Co2NiSn6 (P-3m1)

Co2NiSn6 was built from Co2NiSi6 (P-3m1; itself made from CoSi2 by substitution) by replacing Si by Sn.

PBE: plane-wave DFT (VASP), gave the structure
SevenNet-0: machine-learned potential, relaxed for itself
MS2: meta-GGA DFT (GPAW), at the PBE geometry
PBEsol: plane-wave DFT (GPAW), relaxed for itself

Computing times, on virtual CPUs of a shared server
Method | k-points | One run
PBE (VASP) | 9×9×3 | not given
PBEsol (GPAW) | 9×9×3 | 1.9 min on 6 CPUs
MS2 (GPAW) | 9×9×3 | 3.9 min on 8 CPUs
SevenNet-0 | n/a | under 1 s on 1 CPU
One run is the wall time to compute the 9-atom cell from scratch, at fixed geometry with those k-points, plus any analysis of its bands, orbitals and charges, which differs between methods.

The density of states is a broadened average over interpolated bands, and can be 20% or more from the value at the Fermi level itself. The properties listed below are for a state with no moment on Co or Ni.

The crystal is trigonal (P-3m1). Its primitive cell in POSCAR format:
Co2NiSn6
1.0
0 2.2117 -3.8308
0 2.2117 3.8308
10.7366 0 0
Sn Co Ni
6 2 1
Direct
0 0 0.2555
0.3333 0.6667 0.0855
0.3333 0.6667 0.5826
0.6667 0.3333 0.4174
0.6667 0.3333 0.9145
0 0 0.7445
0.3333 0.6667 0.3325
0.6667 0.3333 0.6675
0 0 0

Formation energy (eV/atom): PBE gives −0.109, SevenNet-0 gives −0.124, PBEsol gives −0.184
Volume per atom (Å³): PBE gives 20.22, SevenNet-0 gives 20.39, PBEsol gives 19.22
Bulk modulus (GPa): SevenNet-0 gives 91
Density of states at E_F (states/eV per atom): PBE gives 0.43, MS2 gives 0.35, PBEsol gives 0.37
Highest phonon at Γ (cm⁻¹): SevenNet-0 gives 160

It has no band gap in PBE, and the states at the Fermi level are mainly Co d and Sn p. Local-orbital LDA in the program SIESTA disagrees on the highest TO phonon at Γ, giving 221 cm⁻¹.

At 0 K, local-orbital LDA in the program SIESTA finds no imaginary vibration at the zone centre.